Relaxed structures: Sc6Zn4CdSi

In Sc6Zn4CdSi, every Sc atom was replaced by Mg, La, Lu or Hf. Each began in the structure of Sc6Zn4CdSi, and the atoms and the lattice relaxed within its symmetry.

Mg6Zn4CdSi (Cmmm), unstable to distortion according to a learned potential, relaxed in PBEsol:
{"group": "Cmmm", "cell": {"a": 4.477, "b": 13.442, "c": 7.152}, "sites": [["Cd", "2b", 0, 0.5, 0], ["Mg", "4k", 0, 0, 0.2679], ["Mg", "8n", 0, 0.3306, 0.2491], ["Si", "2c", 0, 0.5, 0.5], ["Zn", "4i", 0, 0.1611, 0], ["Zn", "4j", 0, 0.1734, 0.5]]}

Mg6Zn4CdSi (Cmmm), unstable to distortion according to a learned potential, relaxed in HSE06:
{"group": "Cmmm", "cell": {"a": 4.536, "b": 13.68, "c": 7.219}, "sites": [["Cd", "2b", 0, 0.5, 0], ["Mg", "4k", 0, 0, 0.2728], ["Mg", "8n", 0, 0.3315, 0.2489], ["Si", "2c", 0, 0.5, 0.5], ["Zn", "4i", 0, 0.1598, 0], ["Zn", "4j", 0, 0.1758, 0.5]]}

La6Zn4CdSi (Cmmm), relaxed in PBEsol:
{"group": "Cmmm", "cell": {"a": 5.221, "b": 15.734, "c": 7.478}, "sites": [["Cd", "2b", 0, 0.5, 0], ["La", "4k", 0, 0, 0.2697], ["La", "8n", 0, 0.3338, 0.2581], ["Si", "2c", 0, 0.5, 0.5], ["Zn", "4i", 0, 0.1649, 0], ["Zn", "4j", 0, 0.1739, 0.5]]}

La6Zn4CdSi (Cmmm), relaxed in HSE06:
{"group": "Cmmm", "cell": {"a": 5.32, "b": 16.08, "c": 7.659}, "sites": [["Cd", "2b", 0, 0.5, 0], ["La", "4k", 0, 0, 0.2708], ["La", "8n", 0, 0.3348, 0.2588], ["Si", "2c", 0, 0.5, 0.5], ["Zn", "4i", 0, 0.1675, 0], ["Zn", "4j", 0, 0.1763, 0.5]]}

Lu6Zn4CdSi (Cmmm), relaxed in PBEsol:
{"group": "Cmmm", "cell": {"a": 4.849, "b": 14.649, "c": 6.919}, "sites": [["Cd", "2b", 0, 0.5, 0], ["Lu", "4k", 0, 0, 0.2648], ["Lu", "8n", 0, 0.3315, 0.2539], ["Si", "2c", 0, 0.5, 0.5], ["Zn", "4i", 0, 0.1641, 0], ["Zn", "4j", 0, 0.174, 0.5]]}

Lu6Zn4CdSi (Cmmm), relaxed in HSE06:
{"group": "Cmmm", "cell": {"a": 4.944, "b": 14.984, "c": 7.063}, "sites": [["Cd", "2b", 0, 0.5, 0], ["Lu", "4k", 0, 0, 0.2651], ["Lu", "8n", 0, 0.3321, 0.2532], ["Si", "2c", 0, 0.5, 0.5], ["Zn", "4i", 0, 0.1645, 0], ["Zn", "4j", 0, 0.176, 0.5]]}

Hf6Zn4CdSi (Cmmm), relaxed in PBEsol:
{"group": "Cmmm", "cell": {"a": 4.222, "b": 12.743, "c": 7.877}, "sites": [["Cd", "2b", 0, 0.5, 0], ["Hf", "4k", 0, 0, 0.267], ["Hf", "8n", 0, 0.3329, 0.2569], ["Si", "2c", 0, 0.5, 0.5], ["Zn", "4i", 0, 0.1682, 0], ["Zn", "4j", 0, 0.1728, 0.5]]}

Hf6Zn4CdSi (Cmmm), relaxed in HSE06:
{"group": "Cmmm", "cell": {"a": 4.289, "b": 12.983, "c": 7.946}, "sites": [["Cd", "2b", 0, 0.5, 0], ["Hf", "4k", 0, 0, 0.2678], ["Hf", "8n", 0, 0.3334, 0.2564], ["Si", "2c", 0, 0.5, 0.5], ["Zn", "4i", 0, 0.1681, 0], ["Zn", "4j", 0, 0.1736, 0.5]]}

Lu6Zn4CdSi (Cmmm), held on the lattice of Sc6Zn4CdSi, relaxed in r2SCAN:
{"group": "Cmmm", "cell": {"a": 4.713, "b": 14.242, "c": 6.73}, "sites": [["Cd", "2b", 0, 0.5, 0], ["Lu", "4k", 0, 0, 0.2642], ["Lu", "8n", 0, 0.3308, 0.2533], ["Si", "2c", 0, 0.5, 0.5], ["Zn", "4i", 0, 0.1631, 0], ["Zn", "4j", 0, 0.173, 0.5]]}

Lu6Zn4CdSi (Cmmm), held on the lattice of Sc6Zn4CdSi, relaxed in PBEsol:
{"group": "Cmmm", "cell": {"a": 4.669, "b": 14.092, "c": 6.675}, "sites": [["Cd", "2b", 0, 0.5, 0], ["Lu", "4k", 0, 0, 0.2641], ["Lu", "8n", 0, 0.331, 0.2541], ["Si", "2c", 0, 0.5, 0.5], ["Zn", "4i", 0, 0.1635, 0], ["Zn", "4j", 0, 0.1721, 0.5]]}

Lu6Zn4CdSi (Cmmm), held on the lattice of Sc6Zn4CdSi, relaxed in HSE06:
{"group": "Cmmm", "cell": {"a": 4.729, "b": 14.315, "c": 6.767}, "sites": [["Cd", "2b", 0, 0.5, 0], ["Lu", "4k", 0, 0, 0.2642], ["Lu", "8n", 0, 0.3314, 0.2534], ["Si", "2c", 0, 0.5, 0.5], ["Zn", "4i", 0, 0.164, 0], ["Zn", "4j", 0, 0.1738, 0.5]]}
